Relaxed structures: Hf3Ru2Pd

Films of Hf3Ru2Pd were cut with (110) or (101) faces. Each has the bulk's composition, and bare surfaces. Indices refer to the conventional cell of the ordered crystal (P4/mmm). On the cubic axes of the simpler crystal in which Ru and Pd aren't told apart, (110) is of the type {110} and (101) is of the type {310}. The in-plane lattice was held at the bulk's, and all atoms relaxed.

Hf3Ru2Pd (P4/mmm), relaxed in PBEsol:
{"group": "P4/mmm", "cell": {"a": 3.186, "c": 10.016}, "sites": [["Hf", "1a", 0, 0, 0], ["Hf", "2g", 0, 0, 0.3239], ["Pd", "1d", 0.5, 0.5, 0.5], ["Ru", "2h", 0.5, 0.5, 0.1633]]}

The (110) surface of Hf3Ru2Pd (P4/mmm), 9.0 Å film, relaxed in r2SCAN:
24
Lattice="10.0823 0 0 0 4.5367 0 0 0 19.7592" pbc="T T F"
Hf 0 2.268 6.408
Hf 3.188 2.268 6.434
Hf 6.894 2.268 6.434
Ru 1.682 0 6.651
Pd 5.041 0 6.654
Ru 8.4 0 6.651
Hf 0 0 8.714
Hf 3.251 0 8.726
Hf 6.831 0 8.726
Ru 1.659 2.268 8.735
Pd 5.041 2.268 8.696
Ru 8.423 2.268 8.735
Ru 1.659 0 11.024
Ru 8.423 0 11.024
Hf 0 2.268 11.045
Hf 3.251 2.268 11.033
Hf 6.831 2.268 11.033
Pd 5.041 0 11.063
Ru 1.682 2.268 13.109
Pd 5.041 2.268 13.105
Ru 8.4 2.268 13.109
Hf 3.188 0 13.325
Hf 6.894 0 13.325
Hf 0 0 13.351

The (110) surface of Hf3Ru2Pd (P4/mmm), 9.0 Å film, relaxed in PBEsol:
24
Lattice="10.0159 0 0 0 4.5062 0 0 0 19.7592" pbc="T T F"
Hf 0 2.253 6.436
Hf 3.179 2.253 6.46
Hf 6.837 2.253 6.46
Ru 1.673 0 6.67
Pd 5.008 0 6.675
Ru 8.343 0 6.67
Hf 0 0 8.725
Hf 3.233 0 8.741
Hf 6.782 0 8.741
Ru 1.645 2.253 8.74
Pd 5.008 2.253 8.697
Ru 8.371 2.253 8.74
Ru 1.645 0 11.019
Ru 8.371 0 11.019
Hf 0 2.253 11.034
Hf 3.233 2.253 11.019
Hf 6.782 2.253 11.019
Pd 5.008 0 11.062
Ru 1.673 2.253 13.089
Pd 5.008 2.253 13.084
Ru 8.343 2.253 13.089
Hf 0 0 13.324
Hf 3.179 0 13.299
Hf 6.837 0 13.299

The (101) surface of Hf3Ru2Pd (P4/mmm), 12.1 Å film, relaxed in r2SCAN:
24
Lattice="10.5803 0 0 0 3.208 0 0 0 24.1538" pbc="T T F"
Hf 6.502 0 6.691
Ru 1.038 1.604 6.714
Hf 9.707 0 7.43
Pd 4.453 1.604 7.632
Hf 2.187 0 8.352
Ru 7.556 1.604 8.486
Ru 0.113 1.604 9.532
Hf 5.498 0 9.609
Hf 8.655 0 10.533
Pd 3.235 1.604 10.504
Hf 1.164 0 11.535
Ru 6.591 1.604 11.592
Hf 4.554 0 12.619
Ru 9.708 1.604 12.561
Hf 7.644 0 13.621
Pd 2.483 1.604 13.65
Hf 0.22 0 14.545
Ru 5.606 1.604 14.622
Ru 8.743 1.604 15.668
Hf 3.532 0 15.802
Pd 1.265 1.604 16.521
Hf 6.592 0 16.724
Ru 4.68 1.604 17.44
Hf 9.797 0 17.463

The (101) surface of Hf3Ru2Pd (P4/mmm), 12.1 Å film, relaxed in PBEsol:
24
Lattice="10.5105 0 0 0 3.1863 0 0 0 24.1538" pbc="T T F"
Hf 6.466 0 6.73
Ru 1.046 1.593 6.758
Hf 9.645 0 7.469
Pd 4.403 1.593 7.646
Hf 2.175 0 8.396
Ru 7.522 1.593 8.511
Ru 0.117 1.593 9.549
Hf 5.465 0 9.614
Hf 8.597 0 10.548
Pd 3.217 1.593 10.523
Hf 1.152 0 11.554
Ru 6.549 1.593 11.592
Hf 4.528 0 12.6
Ru 9.643 1.593 12.561
Hf 7.594 0 13.606
Pd 2.463 1.593 13.631
Hf 0.215 0 14.54
Ru 5.564 1.593 14.604
Ru 8.669 1.593 15.643
Hf 3.506 0 15.758
Pd 1.278 1.593 16.508
Hf 6.546 0 16.685
Hf 9.726 0 17.424
Ru 4.635 1.593 17.396
